Orthorhombic Co2InAg3Ru4 from first principles

This crystal was derived from CoAg2Cu2 (I4/mmm; itself made from Cu by substitution) by replacing 25% of the Ag by In in an ordered pattern, then replacing Cu by Ru.

How was it computed?
r2SCAN: meta-GGA DFT (our DFT code), gave the structure
HSE06: hybrid DFT (our DFT code), at the r2SCAN geometry

Computing times, on virtual CPUs of a shared AMD EPYC server
Method | k-points | One run
r2SCAN (our DFT code) | 8×8×8 | 4.7 min on 4 CPUs
r2SCAN (VASP) | 8×8×8 | not given
r2SCAN+rVV10 (our DFT code) | 8×8×8 | 2.7 min on 2 CPUs
HSE06 (our DFT code) | 8×8×8 | 9.3 min on 16 CPUs
HISS (our DFT code) | 8×8×8 | 4.8 min on 16 CPUs
One run is the wall time to compute the 10-atom cell from scratch, at fixed geometry with those k-points, plus any analysis of its bands, orbitals and charges, which differs between methods.

A machine-learned potential finds that this structure, once disturbed, distorts and gains at least 9 meV per atom. r2SCAN tends to overstate a metal's moments. HSE06 tends to make a metal's bands too wide and its moments too large, so a GGA is often nearer to measurement. The density of states is a broadened average over interpolated bands, and can be 20% or more from the value at the Fermi level itself. Bulk Co2InAg3Ru4 was computed with parallel spins. At its relaxed geometry under PBEsol, the lower of two antiparallel starts ends within 15 meV per magnetic atom, so the true order is left open. That test may not hold for r2SCAN, which finds much larger moments.

Where are the atoms?
data_Co2InAg3Ru4
_symmetry_space_group_name_H-M 'Amm2'
_symmetry_Int_Tables_number 38
_cell_length_a 3.985
_cell_length_b 3.984
_cell_length_c 19.187
_cell_angle_alpha 90
_cell_angle_beta 90
_cell_angle_gamma 90
loop_
_atom_site_label
_atom_site_fract_x
_atom_site_fract_y
_atom_site_fract_z
Co1 0 0 0.5002
Co2 0.5 0 0.001
Ru1 0.5 0 0.5838
Ru2 0 0 0.0837
Ru3 0 0 0.9168
Ru4 0.5 0 0.4163
In1 0 0 0.6887
Ag1 0.5 0 0.1945
Ag2 0.5 0 0.8076
Ag3 0 0 0.3074

What is known of its stability?
In r2SCAN it is unstable against its elements.

What does the calculation predict?
Property | r2SCAN | HSE06
Formation energy (eV/atom) | 0.269 | n/a
Spin moment per atom (μB) | 1.04 | 1.17
Volume per atom (Å³) | 15.23 | n/a
Density of states at E_F (states/eV per atom) | 0.65 | 0.40

It has no band gap in r2SCAN. It has none in HSE06 or HISS either. PBEsol in our DFT code disagrees on the spin moment per atom, giving 0.18 μB. The machine-learned potential SevenNet-l3i5 has no result, as it relaxes the crystal to another structure.